Relaxed structures: In2GaAlN4

In In2GaAlN4, every N atom was replaced by P, As or Sb. Each began in the structure of In2GaAlN4, and the atoms and the lattice relaxed within its symmetry.

In2GaAlP4 (Pm), relaxed in PBEsol (Quantum ESPRESSO):
{"group": "Pm", "cell": {"a": 6.567, "b": 3.984, "c": 6.921, "beta": 90.03}, "sites": [["Al", "1a", 0.5012, 0, 0.337], ["Ga", "1a", 0.0004, 0, 0.6627], ["In", "1b", 0.4984, 0.5, 0.8285], ["In", "1b", 0.9979, 0.5, 0.1713], ["P", "1a", 0.14, 0, 0.3493], ["P", "1a", 0.6402, 0, 0.651], ["P", "1b", 0.1113, 0.5, 0.8204], ["P", "1b", 0.6107, 0.5, 0.1798]]}

In2GaAlAs4 (Pm), relaxed in PBEsol (Quantum ESPRESSO):
{"group": "Pm", "cell": {"a": 6.819, "b": 4.139, "c": 7.181, "beta": 90.02}, "sites": [["Al", "1a", 0.5011, 0, 0.3369], ["As", "1a", 0.1394, 0, 0.3479], ["As", "1a", 0.6393, 0, 0.652], ["As", "1b", 0.1122, 0.5, 0.821], ["As", "1b", 0.6112, 0.5, 0.1796], ["Ga", "1a", 0.0005, 0, 0.6626], ["In", "1b", 0.4987, 0.5, 0.8291], ["In", "1b", 0.9976, 0.5, 0.171]]}

In2GaAlSb4 (Pm), relaxed in PBEsol (Quantum ESPRESSO):
{"group": "Pm", "cell": {"a": 7.335, "b": 4.452, "c": 7.719, "beta": 90.02}, "sites": [["Al", "1a", 0.5008, 0, 0.3369], ["Ga", "1a", 0.0007, 0, 0.6633], ["In", "1b", 0.4983, 0.5, 0.8299], ["In", "1b", 0.9978, 0.5, 0.1696], ["Sb", "1a", 0.1366, 0, 0.3459], ["Sb", "1a", 0.6384, 0, 0.6552], ["Sb", "1b", 0.1139, 0.5, 0.8218], ["Sb", "1b", 0.6136, 0.5, 0.1774]]}
